Relaxed structures: RbMnTe2

Films of RbMnTe2 with (100) faces were cut to different thicknesses. Each has the bulk's composition, and bare surfaces. Indices refer to the conventional cell of the ordered crystal (I-4m2). The in-plane lattice was held at the bulk's, and all atoms relaxed.

RbMnTe2 (I-4m2), spin-polarized, relaxed in PBEsol (Quantum ESPRESSO):
{"group": "I-4m2", "cell": {"a": 4.305, "c": 14.352}, "sites": [["Mn", "2d", 0, 0.5, 0.75], ["Rb", "2a", 0, 0, 0], ["Te", "4e", 0, 0, 0.3522]]}

The (100) surface of RbMnTe2 (I-4m2), 4.3 Å film, spin-polarized, relaxed in PBEsol (Quantum ESPRESSO):
8
Lattice="4.3062 0 0 0 14.3464 0 0 0 15.1574" pbc="T T F"
Te 2.153 11.874 5.028
Mn 0 10.725 5.786
Te 2.153 2.716 7.066
Rb 0 14.138 7.18
Rb 2.153 6.964 7.978
Te 0 9.889 8.091
Mn 2.153 3.552 9.372
Te 0 4.701 10.129

The (100) surface of RbMnTe2 (I-4m2), 6.5 Å film, spin-polarized, relaxed in PBEsol (Quantum ESPRESSO):
12
Lattice="4.3062 0 0 0 14.3464 0 0 0 17.3149" pbc="T T F"
Te 2.153 12.087 6.21
Rb 2.153 6.969 6.463
Te 2.153 2.439 6.592
Mn 0 10.912 7.065
Rb 0 0.139 8.657
Mn 2.153 3.693 8.657
Te 0 5.052 8.657
Te 0 8.795 8.657
Mn 0 10.912 10.25
Te 2.153 2.439 10.722
Rb 2.153 6.969 10.852
Te 2.153 12.087 11.104

The (100) surface of RbMnTe2 (I-4m2), 8.6 Å film, spin-polarized, relaxed in PBEsol (Quantum ESPRESSO):
16
Lattice="4.3062 0 0 0 14.3464 0 0 0 19.4723" pbc="T T F"
Te 2.153 3.498 6.06
Te 2.153 11.426 6.645
Rb 2.153 7.068 6.977
Rb 0 0.558 7.117
Mn 0 10.949 8.163
Mn 2.153 3.472 8.541
Te 0 8.526 9.383
Te 0 4.717 9.466
Te 2.153 11.89 10.006
Te 2.153 1.353 10.09
Mn 0 10.645 10.931
Mn 2.153 3.776 11.31
Rb 2.153 7.731 12.355
Rb 0 14.241 12.495
Te 0 4.252 12.828
Te 0 10.671 13.413
